Pt4Zn3Si3 (P2/m)

Pt4Zn3Si3 was derived from Pt4Zn3Ge3 (P2/m; itself made from Ni2In3 by substitution) by replacing Ge by Si.

PBE: plane-wave DFT (VASP), gave the structure
PET-OMAD-S: machine-learned potential, relaxed for itself

Computing times, on virtual CPUs of a shared server
Method | k-points | One run
PBE (VASP) | 6×7×4 | 3.1 min on 2 CPUs
PET-OMAD-S | n/a | under 1 s on 1 CPU
One run is the wall time to compute the 10-atom cell from scratch, at fixed geometry with those k-points, plus any analysis of its bands, orbitals and charges, which differs between methods.

The density of states is a broadened average over interpolated bands, and can be 20% or more from the value at the Fermi level itself.

The crystal is monoclinic (P2/m). Its primitive cell in POSCAR format:
Pt4Zn3Si3
1.0
5.2938 0 -0.0072
0 4.0712 0
-0.0105 0 7.4277
Zn Si Pt
3 3 4
Direct
0.6519 0.5 0.8545
0 0 0
0.3481 0.5 0.1455
0.3616 0 0.6776
0.6384 0 0.3224
0 0.5 0.5
0.1636 0.5 0.8054
0.8073 0 0.6322
0.1927 0 0.3678
0.8364 0.5 0.1946

At 0 K, PET-OMAD-S finds no imaginary vibration in a supercell of 40 atoms.

Property | PBE | PET-OMAD-S
Formation energy (eV/atom) | −0.525 | −0.554
Volume per atom (Å³) | 16.01 | 15.36
Bulk modulus (GPa) | n/a | 157
Density of states at E_F (states/eV per atom) | 0.22 | n/a

It has no band gap in PBE.